Relaxed structures: ScTlSe2

In ScTlSe2, every Sc atom was replaced by Y or Lu. Each began in the structure of ScTlSe2, and the atoms and the lattice relaxed within its symmetry.

ScTlSe2 (R-3m), relaxed in r2SCAN (VASP):
{"group": "R-3m", "cell": {"a": 3.962, "c": 23.13}, "sites": [["Sc", "3a", 0, 0, 0], ["Se", "6c", 0, 0, 0.2685], ["Tl", "3b", 0, 0, 0.5]]}

ScTlSe2 (R-3m), relaxed in rev-vdW-DF2 (VASP):
{"group": "R-3m", "cell": {"a": 3.939, "c": 23.034}, "sites": [["Sc", "3a", 0, 0, 0], ["Se", "6c", 0, 0, 0.2679], ["Tl", "3b", 0, 0, 0.5]]}

ScTlSe2 (R-3m), relaxed in AM05 (SIESTA):
{"group": "R-3m", "cell": {"a": 3.931, "c": 23.022}, "sites": [["Sc", "3a", 0, 0, 0], ["Se", "6c", 0, 0, 0.2683], ["Tl", "3b", 0, 0, 0.5]]}

YTlSe2 (R-3m), relaxed in r2SCAN (VASP):
{"group": "R-3m", "cell": {"a": 4.17, "c": 23.225}, "sites": [["Se", "6c", 0, 0, 0.2652], ["Tl", "3b", 0, 0, 0.5], ["Y", "3a", 0, 0, 0]]}

YTlSe2 (R-3m), relaxed in AM05 (SIESTA):
{"group": "R-3m", "cell": {"a": 4.137, "c": 23.086}, "sites": [["Se", "6c", 0, 0, 0.2651], ["Tl", "3b", 0, 0, 0.5], ["Y", "3a", 0, 0, 0]]}

LuTlSe2 (R-3m), relaxed in r2SCAN (VASP):
{"group": "R-3m", "cell": {"a": 4.088, "c": 23.281}, "sites": [["Lu", "3a", 0, 0, 0], ["Se", "6c", 0, 0, 0.2666], ["Tl", "3b", 0, 0, 0.5]]}

LuTlSe2 (R-3m), relaxed in rev-vdW-DF2 (VASP):
{"group": "R-3m", "cell": {"a": 4.068, "c": 23.173}, "sites": [["Lu", "3a", 0, 0, 0], ["Se", "6c", 0, 0, 0.2658], ["Tl", "3b", 0, 0, 0.5]]}

LuTlSe2 (R-3m), relaxed in AM05 (SIESTA):
{"group": "R-3m", "cell": {"a": 4.056, "c": 23.168}, "sites": [["Lu", "3a", 0, 0, 0], ["Se", "6c", 0, 0, 0.2663], ["Tl", "3b", 0, 0, 0.5]]}

LuTlSe2 (R-3m), held on the lattice of ScTlSe2, relaxed in r2SCAN (VASP):
{"group": "R-3m", "cell": {"a": 3.963, "c": 23.128}, "sites": [["Lu", "3a", 0, 0, 0], ["Se", "6c", 0, 0, 0.2649], ["Tl", "3b", 0, 0, 0.5]]}

LuTlSe2 (R-3m), held on the lattice of ScTlSe2, relaxed in AM05 (SIESTA):
{"group": "R-3m", "cell": {"a": 3.931, "c": 23.022}, "sites": [["Lu", "3a", 0, 0, 0], ["Se", "6c", 0, 0, 0.2647], ["Tl", "3b", 0, 0, 0.5]]}
